Hexagonal MgCo6Ge6 from first principles

The starting structure is Materials Project mp-12398.

VASP relaxed the atoms and the lattice in PBE, with PBE PAW potentials (Mg, Co, Ge_d), a 520 eV cutoff, Gaussian smearing of 0.1 eV and 6×6×4 k-points along the computed cell's own vectors. The spins are collinear and spin–orbit coupling is left out, so no moment has an orbital part. An atom's moment is the part within a sphere round it, so the atoms' moments needn't add up to the cell's.

Computing times, on virtual CPUs of a shared server
Method | k-points | Work | Runs | Total CPU time
PBE (VASP) | 6×6×4 | 1 cell of 13 atoms, relaxed | 5 | 7.9 h
A total includes any relaxation, mostly from another method's geometry, and further runs for band edges, spin states, other properties or references, whose cells and meshes can differ.

A machine-learned potential finds that the relaxed structure, once disturbed, distorts and gains about 10 meV per atom or more. The PBE formation energy is against the pure elements, each relaxed by the same method, and has no fitted corrections. In a test on known compounds, such values lay typically 0.05 eV per atom from measured enthalpies, and over 0.18 in one case of ten. It doesn't show whether the crystal is stable against other compounds.

Property | Method and value
Net spin moment of the 13-atom cell | PBE gives 0.00 μB
Formation energy | PBE gives −0.232 eV/atom
Volume | PBE gives 13.19 Å³ per atom

In PBE the state given has no atom with a moment of 0.1 μB or more, and no gap or one of under 0.1 eV. Its spins started with sizes of 2.5 μB on Co. The crystal was first relaxed from a start with parallel spins, and two other patterns of signs were then tried at that geometry. Both ended with much the same moments as the first. An order that wasn't tried may lie lower. The relaxation kept the symmetry of the atoms and their starting spins. Any distortions of under 0.02 Å were then averaged out.

The crystal is hexagonal, P6/mmm (No. 191), with a = 5.066 Å, c = 7.716 Å. These and the sites are of the conventional cell, and the computed one has 13 atoms.

Element | Site | Position | Spin moment in PBE (μB)
Mg | 1a | 0, 0, 0 | 0.00
Co | 6i | 0, 1/2, 0.2498 | 0.00
Ge | 2d | 1/3, 2/3, 1/2 | 0.00
Ge | 2c | 1/3, 2/3, 0 | 0.00
Ge | 2e | 0, 0, 0.3374 | 0.00

The measured lattice constant a is 5.0709 Å (Crystallography Open Database entry 1534580, 2006), while PBE gives 5.066 Å. The measured lattice constant c is 7.7446 Å (Crystallography Open Database entry 1534580, 2006), while PBE gives 7.716 Å.